Relaxed structures: NbB

In NbB, every Nb atom was replaced by V, Mo or Ta. Each began in the structure of NbB, and the atoms and the lattice relaxed within its symmetry.

TaB (Cmcm), relaxed in PBE (SIESTA):
{"group": "Cmcm", "cell": {"a": 3.291, "b": 8.721, "c": 3.171}, "sites": [["B", "4c", 0, 0.4396, 0.75], ["Ta", "4c", 0, 0.1454, 0.75]]}

MoB (Cmcm), held on the lattice of NbB, relaxed in PBEsol (our DFT code):
{"group": "Cmcm", "cell": {"a": 3.278, "b": 8.689, "c": 3.152}, "sites": [["B", "4c", 0, 0.4406, 0.75], ["Mo", "4c", 0, 0.1424, 0.75]]}

MoB (Cmcm), held on the lattice of NbB, relaxed in r2SCAN (our DFT code):
{"group": "Cmcm", "cell": {"a": 3.298, "b": 8.745, "c": 3.167}, "sites": [["B", "4c", 0, 0.4411, 0.75], ["Mo", "4c", 0, 0.142, 0.75]]}
